Relaxed structures: CuGaSe2

Biaxial strain was applied to CuGaSe2 in the (001) plane. Positive strain is tensile. The atoms and the rest of the lattice relaxed, so that the only stress is the imposed one.

CuGaSe2 (I-42d), -1.5% biaxial strain in the (001) plane, relaxed in LDA (GPAW):
{"group": "I-42d", "cell": {"a": 5.441, "c": 11.2}, "sites": [["Cu", "4a", 0, 0, 0], ["Ga", "4b", 0, 0, 0.5], ["Se", "8d", 0.2392, 0.75, 0.125]]}

CuGaSe2 (I-42d), -0.75% biaxial strain in the (001) plane, relaxed in LDA (GPAW):
{"group": "I-42d", "cell": {"a": 5.482, "c": 11.098}, "sites": [["Cu", "4a", 0, 0, 0], ["Ga", "4b", 0, 0, 0.5], ["Se", "8d", 0.2396, 0.75, 0.125]]}

CuGaSe2 (I-42d), +0.75% biaxial strain in the (001) plane, relaxed in LDA (GPAW):
{"group": "I-42d", "cell": {"a": 5.565, "c": 10.895}, "sites": [["Cu", "4a", 0, 0, 0], ["Ga", "4b", 0, 0, 0.5], ["Se", "8d", 0.2405, 0.75, 0.125]]}

CuGaSe2 (I-42d), +1.5% biaxial strain in the (001) plane, relaxed in LDA (GPAW):
{"group": "I-42d", "cell": {"a": 5.607, "c": 10.792}, "sites": [["Cu", "4a", 0, 0, 0], ["Ga", "4b", 0, 0, 0.5], ["Se", "8d", 0.2409, 0.75, 0.125]]}

CuGaSe2 (I-42d), +1.5% biaxial strain in the (001) plane, other dimensions held, relaxed in LDA (GPAW):
{"group": "I-42d", "cell": {"a": 5.607, "c": 10.997}, "sites": [["Cu", "4a", 0, 0, 0], ["Ga", "4b", 0, 0, 0.5], ["Se", "8d", 0.2409, 0.75, 0.125]]}
